Relaxed structures: CdZn2Te3

In CdZn2Te3, every Te atom was replaced by S or Se. Each began in the structure of CdZn2Te3, and the atoms and the lattice relaxed within its symmetry.

CdZn2Te3 (P3m1), relaxed in AM05+U (VASP):
{"group": "P3m1", "cell": {"a": 4.382, "c": 10.799}, "sites": [["Cd", "1a", 0, 0, 0.4957], ["Te", "1a", 0, 0, 0.236], ["Te", "1b", "1/3", "2/3", 0.9172], ["Te", "1c", "2/3", "1/3", 0.5997], ["Zn", "1b", "1/3", "2/3", 0.1601], ["Zn", "1c", "2/3", "1/3", 0.8414]]}

CdZn2S3 (P3m1), relaxed in AM05+U (VASP):
{"group": "P3m1", "cell": {"a": 3.858, "c": 9.574}, "sites": [["Cd", "1a", 0, 0, 0.4938], ["S", "1a", 0, 0, 0.2315], ["S", "1b", "1/3", "2/3", 0.9179], ["S", "1c", "2/3", "1/3", 0.6063], ["Zn", "1b", "1/3", "2/3", 0.1568], ["Zn", "1c", "2/3", "1/3", 0.8438]]}

CdZn2S3 (P3m1), relaxed in LDA (CP2K):
{"group": "P3m1", "cell": {"a": 3.85, "c": 9.57}, "sites": [["Cd", "1a", 0, 0, 0.4939], ["S", "1a", 0, 0, 0.2332], ["S", "1b", "1/3", "2/3", 0.9176], ["S", "1c", "2/3", "1/3", 0.6041], ["Zn", "1b", "1/3", "2/3", 0.1579], ["Zn", "1c", "2/3", "1/3", 0.8433]]}

CdZn2Se3 (P3m1), relaxed in PBEsol (Quantum ESPRESSO):
{"group": "P3m1", "cell": {"a": 4.076, "c": 10.084}, "sites": [["Cd", "1a", 0, 0, 0.4949], ["Se", "1a", 0, 0, 0.2353], ["Se", "1b", "1/3", "2/3", 0.9173], ["Se", "1c", "2/3", "1/3", 0.6012], ["Zn", "1b", "1/3", "2/3", 0.1593], ["Zn", "1c", "2/3", "1/3", 0.8421]]}

CdZn2Se3 (P3m1), relaxed in AM05+U (VASP):
{"group": "P3m1", "cell": {"a": 4.062, "c": 10.049}, "sites": [["Cd", "1a", 0, 0, 0.4946], ["Se", "1a", 0, 0, 0.2332], ["Se", "1b", "1/3", "2/3", 0.9175], ["Se", "1c", "2/3", "1/3", 0.6036], ["Zn", "1b", "1/3", "2/3", 0.1582], ["Zn", "1c", "2/3", "1/3", 0.843]]}

CdZn2Se3 (P3m1), relaxed in r2SCAN (GPAW):
{"group": "P3m1", "cell": {"a": 4.095, "c": 10.142}, "sites": [["Cd", "1a", 0, 0, 0.495], ["Se", "1a", 0, 0, 0.2351], ["Se", "1b", "1/3", "2/3", 0.9175], ["Se", "1c", "2/3", "1/3", 0.6017], ["Zn", "1b", "1/3", "2/3", 0.1587], ["Zn", "1c", "2/3", "1/3", 0.842]]}

CdZn2Se3 (P3m1), relaxed in LDA (CP2K):
{"group": "P3m1", "cell": {"a": 4.044, "c": 10.01}, "sites": [["Cd", "1a", 0, 0, 0.4947], ["Se", "1a", 0, 0, 0.235], ["Se", "1b", "1/3", "2/3", 0.9173], ["Se", "1c", "2/3", "1/3", 0.6014], ["Zn", "1b", "1/3", "2/3", 0.1592], ["Zn", "1c", "2/3", "1/3", 0.8424]]}
